Relaxed structures: Cu6AlSn

A uniaxial stress strained Cu6AlSn along [001]. Positive strain is tensile. Indices refer to the conventional cell of the ordered crystal (Pmm2). The atoms and the rest of the lattice relaxed, so that the only stress is the imposed one.

Cu6AlSn (Pmm2), relaxed in PBEsol (VASP):
{"group": "Pmm2", "cell": {"a": 4.239, "b": 5.317, "c": 4.589}, "sites": [["Al", "1d", 0.5, 0.5, 0.3371], ["Cu", "1b", 0, 0.5, 0.6678], ["Cu", "1c", 0.5, 0, 0.3082], ["Cu", "2g", 0, 0.2631, 0.1666], ["Cu", "2h", 0.5, 0.2627, 0.8434], ["Sn", "1a", 0, 0, 0.667]]}

Cu6AlSn (Pmm2), -1.5% uniaxial strain along [001], relaxed in PBEsol (VASP):
{"group": "Pmm2", "cell": {"a": 4.252, "b": 5.362, "c": 4.52}, "sites": [["Al", "1d", 0.5, 0.5, 0.3344], ["Cu", "1b", 0, 0.5, 0.6691], ["Cu", "1c", 0.5, 0, 0.308], ["Cu", "2g", 0, 0.2644, 0.1688], ["Cu", "2h", 0.5, 0.2635, 0.8402], ["Sn", "1a", 0, 0, 0.6706]]}

Cu6AlSn (Pmm2), +1.5% uniaxial strain along [001], relaxed in PBEsol (VASP):
{"group": "Pmm2", "cell": {"a": 4.221, "b": 5.29, "c": 4.658}, "sites": [["Al", "1d", 0.5, 0.5, 0.3396], ["Cu", "1b", 0, 0.5, 0.6674], ["Cu", "1c", 0.5, 0, 0.3068], ["Cu", "2g", 0, 0.2622, 0.1651], ["Cu", "2h", 0.5, 0.2625, 0.8461], ["Sn", "1a", 0, 0, 0.6639]]}

Cu6AlSn (Pmm2), +3% uniaxial strain along [001], relaxed in PBEsol (VASP):
{"group": "Pmm2", "cell": {"a": 4.198, "b": 5.268, "c": 4.727}, "sites": [["Al", "1d", 0.5, 0.5, 0.3424], ["Cu", "1b", 0, 0.5, 0.6671], ["Cu", "1c", 0.5, 0, 0.3044], ["Cu", "2g", 0, 0.2614, 0.1638], ["Cu", "2h", 0.5, 0.2625, 0.8489], ["Sn", "1a", 0, 0, 0.6608]]}

Cu6AlSn (Pmm2), +3% uniaxial strain along [001], other dimensions held, relaxed in PBEsol (VASP):
{"group": "Pmm2", "cell": {"a": 4.239, "b": 5.317, "c": 4.727}, "sites": [["Al", "1d", 0.5, 0.5, 0.3411], ["Cu", "1b", 0, 0.5, 0.6673], ["Cu", "1c", 0.5, 0, 0.3042], ["Cu", "2g", 0, 0.2622, 0.1645], ["Cu", "2h", 0.5, 0.263, 0.848], ["Sn", "1a", 0, 0, 0.6624]]}
